Relaxed structures: TiSi

The amount of Ge in TiSi was varied, by putting it in place of one Si atom in cells of 32, 16 and 8 atoms. In each cell the atoms and the lattice relaxed.

Ge substituting for Si in TiSi (Cmmm), 6.25% Ge, relaxed in PBEsol (VASP):
{"group": "Fmmm", "cell": {"a": 8.325, "b": 14.433, "c": 15.152}, "sites": [["Ge", "4a", 0, 0, 0], ["Si", "4b", 0, 0, 0.5], ["Si", "8c", 0, 0.25, 0.25], ["Si", "8h", 0, 0.2492, 0.5], ["Si", "8i", 0, 0, 0.249], ["Si", "16k", 0.25, 0.1249, 0.25], ["Si", "16o", 0.2422, 0.1261, 0.5], ["Ti", "16j", 0.25, 0.25, 0.1253], ["Ti", "16m", 0, 0.1247, 0.3737], ["Ti", "16m", 0, 0.1265, 0.1253], ["Ti", "16n", 0.2491, 0, 0.3748]]}

Ge substituting for Si in TiSi (Cmmm), 12.5% Ge, relaxed in PBEsol (VASP):
{"group": "Immm", "cell": {"a": 7.239, "b": 7.583, "c": 8.33}, "sites": [["Ge", "2d", 0, 0.5, 0], ["Si", "2a", 0, 0, 0], ["Si", "2b", 0, 0.5, 0.5], ["Si", "2c", 0, 0, 0.5], ["Si", "8m", 0.2474, 0, 0.2437], ["Ti", "8l", 0, 0.2505, 0.2486], ["Ti", "8n", 0.2452, 0.2499, 0.5]]}

Ge substituting for Si in TiSi (Cmmm), 25% Ge, relaxed in PBEsol (VASP):
8
Lattice="3.6176 3.7871 0 -3.6176 3.7871 0 3.6176 0 4.2294" pbc="T T T"
Ge 1.809 1.894 0.215
Ti 0 3.787 0.215
Ti 3.618 3.787 0.215
Si 1.809 5.681 0.215
Si 3.618 1.894 2.329
Ti 1.809 3.787 2.329
Ti 5.426 3.787 2.329
Si 3.618 5.681 2.329
